Relaxed structures: BaSrPt2O6

In BaSrPt2O6, every Ba atom was replaced by Ca or Pb. Each began in the structure of BaSrPt2O6, and the atoms and the lattice relaxed within its symmetry.

CaSrPt2O6 (P-6m2), unstable to distortion according to a learned potential, relaxed in PBEsol (VASP):
{"group": "P-6m2", "cell": {"a": 5.276, "c": 5.587}, "sites": [["Ca", "1c", "1/3", "2/3", 0], ["O", "3j", 0.3456, 0.1728, 0], ["O", "3k", 0.5064, 0.0128, 0.5], ["Pt", "2i", "2/3", "1/3", 0.25], ["Sr", "1b", 0, 0, 0.5]]}

PbSrPt2O6 (P-6m2), unstable to distortion according to a learned potential, relaxed in PBEsol (VASP):
{"group": "P-6m2", "cell": {"a": 5.387, "c": 5.571}, "sites": [["O", "3j", 0.3497, 0.1749, 0], ["O", "3k", 0.5092, 0.0184, 0.5], ["Pb", "1c", "1/3", "2/3", 0], ["Pt", "2i", "2/3", "1/3", 0.2501], ["Sr", "1b", 0, 0, 0.5]]}

PbSrPt2O6 (P-6m2), held on the lattice of BaSrPt2O6, relaxed in r2SCAN (VASP):
{"group": "P-6m2", "cell": {"a": 5.563, "c": 5.513}, "sites": [["O", "3j", 0.3541, 0.177, 0], ["O", "3k", 0.5113, 0.0226, 0.5], ["Pb", "1c", "1/3", "2/3", 0], ["Pt", "2i", "2/3", "1/3", 0.25], ["Sr", "1b", 0, 0, 0.5]]}

PbSrPt2O6 (P-6m2), held on the lattice of BaSrPt2O6, relaxed in PBEsol (VASP):
{"group": "P-6m2", "cell": {"a": 5.5, "c": 5.529}, "sites": [["O", "3j", 0.3535, 0.1767, 0], ["O", "3k", 0.5111, 0.0222, 0.5], ["Pb", "1c", "1/3", "2/3", 0], ["Pt", "2i", "2/3", "1/3", 0.25], ["Sr", "1b", 0, 0, 0.5]]}
